Tetragonal Cu2Co5Ni from first principles

This crystal was built from Fe2Co5Ni (P4/mmm; itself made from FeCo3 by substitution) by replacing Fe by Cu.

Method
The geometry is from PBEsol (VASP, 500 eV cutoff) under symmetry constraints. Values from the machine-learned potential PET-OMat-S follow a separate relaxation.

Computing times, on virtual CPUs of a shared server
Method | k-points | One run
PBEsol (VASP) | 14×14×3 | 3.1 min on 8 CPUs
PET-OMat-S | n/a | under 1 s on 1 CPU
One run is the wall time to compute the 8-atom cell from scratch, at fixed geometry with those k-points, plus any analysis of its bands, orbitals and charges, which differs between methods.

The density of states is a broadened average over interpolated bands, and can be 20% or more from the value at the Fermi level itself. The spins were started parallel, and another order may lie lower.

Structure
The crystal is tetragonal, P4/mmm (No. 123), with a = 2.442 Å, c = 14.258 Å. Its sites are Cu 2g (0, 0, 0.2491); Co 2h (1/2, 1/2, 0.1200), 1a (0, 0, 0), 2h (1/2, 1/2, 0.3776); Ni 1b (0, 0, 1/2).

Properties
Property | PBEsol | PET-OMat-S
Formation energy (eV/atom) | 0.098 | 0.090
Spin moment per atom (μB) | 1.07 | n/a
Volume per atom (Å³) | 10.63 | 11.11
Bulk modulus (GPa) | n/a | 174
Density of states at E_F (states/eV per atom) | 1.12 | n/a

It has no band gap in PBEsol, and the states at the Fermi level are mainly Co d.

Stability
At 0 K, PET-OMat-S finds no imaginary vibration at the zone centre. In PBEsol it is unstable against its elements.